Computed properties of Co2PtCu2Al3 (Pmm2)

This crystal was built from Co2PtNi2Al3 (Pmm2; itself made from NiAl by substitution) by replacing Ni by Cu.

Method
Structure relaxed by PBEsol in the program VASP. Also run on that structure: MS-PBEl (VASP) and r2SCAN (GPAW). Relaxed separately: the machine-learned potential MACE-MPA-0.

Computing times, on virtual CPUs of a shared Intel Xeon server
Method | k-points | One run
PBEsol (VASP) | 13×9×5 | not given
MS-PBEl (VASP) | 13×9×5 | not given
r2SCAN (GPAW) | 13×9×5 | 4.4 min on 8 CPUs
MACE-MPA-0 | n/a | under 1 s on 1 CPU
One run is the wall time to compute the 8-atom cell from scratch, at fixed geometry with those k-points, plus any analysis of its bands, orbitals and charges, which differs between methods.

The properties listed below are for a state with no moment on Co. MS-PBEl is a meta-GGA “made simple”, meant for molecules on metals. The density of states is a broadened average over interpolated bands, and can be 20% or more from the value at the Fermi level itself.

Structure
The crystal is orthorhombic (Pmm2). Its primitive cell in extended XYZ format, in Å:
8
Lattice="2.8444 0 0 0 4.0692 0 0 0 8.427" pbc="T T T"
Al 1.422 0 1.938
Al 1.422 2.035 4.337
Al 1.422 2.035 0.179
Co 0 0 8.411
Co 0 2.035 2.225
Cu 0 0 3.915
Cu 0 2.035 6.619
Pt 1.422 0 6.084

Properties
Formation energy (eV/atom): PBEsol gives −0.411, MACE-MPA-0 gives −0.398
Volume per atom (Å³): PBEsol gives 12.19, MACE-MPA-0 gives 12.64
Bulk modulus (GPa): MACE-MPA-0 gives 169
Density of states at E_F (states/eV per atom): PBEsol gives 0.47, MS-PBEl gives 0.39, r2SCAN gives 0.40

It has no band gap in PBEsol, and the states at the Fermi level are mainly Co d. The force field EAM has no result, as it relaxes the crystal to another structure.

Stability
At 0 K, MACE-MPA-0 finds no imaginary vibration in a supercell of 64 atoms.